Computed properties of In2GaTe3 (C2/m)

The starting structure is that of InTe (Fm-3m), with 1/3 of the In replaced by Ga in one ordered arrangement.

How was it computed?
The geometry is from r2SCAN (VASP, 450 eV cutoff) under symmetry constraints. Values from PBEsol (VASP) and the machine-learned potential MACE-MPA-0 follow a separate relaxation.

Computing times, on virtual CPUs of a shared Intel Xeon server
Method | k-points | One run
r2SCAN (VASP) | 7×7×7 | not given
r2SCAN (GPAW) | 7×7×7 | 41 min on 8 CPUs
PBEsol (VASP) | 7×7×7 | not given
MACE-MPA-0 | n/a | under 1 s on 1 CPU
One run is the wall time to compute the 12-atom cell from scratch, at fixed geometry with those k-points, plus any analysis of its bands, orbitals and charges, which differs between methods.

The density of states is a broadened average over interpolated bands, and can be 20% or more from the value at the Fermi level itself.

Where are the atoms?
The crystal is monoclinic (C2/m). Its primitive cell in fractional coordinates:
a, b, c = 4.358, 7.489, 11.418 Å; α, β, γ = 77.56°, 101°, 106.91°
Ga 0.6585 0.2393 0.0776
Ga 0.3415 0.7607 0.9224
In 0.3297 0.2466 0.4129
In 0.0099 0.2623 0.7575
In 0.6703 0.7534 0.5871
In 0.9901 0.7377 0.2425
Te 0 0 0
Te 0.3353 0.0014 0.6692
Te 0 0.5 0.5
Te 0.6647 0.9986 0.3308
Te 0.3279 0.4941 0.1616
Te 0.6721 0.5059 0.8384

What does the calculation predict?
Property | Method and value
Formation energy (eV/atom) | r2SCAN gives −0.327, PBEsol gives −0.256, MACE-MPA-0 gives −0.296
Volume per atom (Å³) | r2SCAN gives 28.74, PBEsol gives 27.69, MACE-MPA-0 gives 29.37
Bulk modulus (GPa) | MACE-MPA-0 gives 37
Density of states within 0.4 eV of E_F (states/eV per atom) | r2SCAN gives 0.40, PBEsol gives 0.42

It has no band gap in r2SCAN, and the states at the Fermi level are mainly Te p and In s.

What is known of its stability?
At 0 K, MACE-MPA-0 finds no imaginary vibration in a supercell of 24 atoms.